Monoclinic BiIn2TiTe6 from first principles

This crystal was derived from BiIn2SbTe6 (Cm; itself made from Sb2Te3 by substitution) by replacing Sb by Ti.

r2SCAN+D3(BJ): meta-GGA DFT (VASP), gave the structure
rev-vdW-DF2: plane-wave DFT (VASP), relaxed for itself

Computing times, on virtual CPUs of a shared Intel Xeon server
Method | k-points | One run
r2SCAN+D3(BJ) (VASP) | 8×5×8 | not given
r2SCAN+D3(BJ) (GPAW) | 8×5×8 | 24 min on 8 CPUs
rev-vdW-DF2 (VASP) | 8×5×8 | not given
One run is the wall time to compute the 10-atom cell from scratch, at fixed geometry with those k-points, plus any analysis of its bands, orbitals and charges, which differs between methods.

The density of states is a broadened average over interpolated bands, and can be 20% or more from the value at the Fermi level itself.

data_BiIn2TiTe6
_symmetry_space_group_name_H-M 'Cm'
_symmetry_Int_Tables_number 8
_cell_length_a 20.537
_cell_length_b 4.152
_cell_length_c 7.376
_cell_angle_alpha 90
_cell_angle_beta 96.21
_cell_angle_gamma 90
loop_
_atom_site_label
_atom_site_fract_x
_atom_site_fract_y
_atom_site_fract_z
In1 0.4 0 0.8007
In2 0.0984 0 0.6939
Ti1 0.9064 0 0.3073
Te1 0.181 0 0.3947
Te2 0.3343 0 0.1385
Te3 0.9878 0 0.009
Te4 0.6757 0 0.8836
Te5 0.829 0 0.5829
Te6 0.4909 0 0.4941
Bi1 0.5964 0 0.1951

Method | Formation energy (eV/atom) | Volume per atom (Å³) | Density of states at E_F (states/eV per atom)
r2SCAN+D3(BJ) | −0.419 | 31.26 | 0.46
rev-vdW-DF2 | −0.319 | 31.20 | 0.50

It has no band gap in r2SCAN+D3(BJ), and the states at the Fermi level are mainly Ti d and Te p.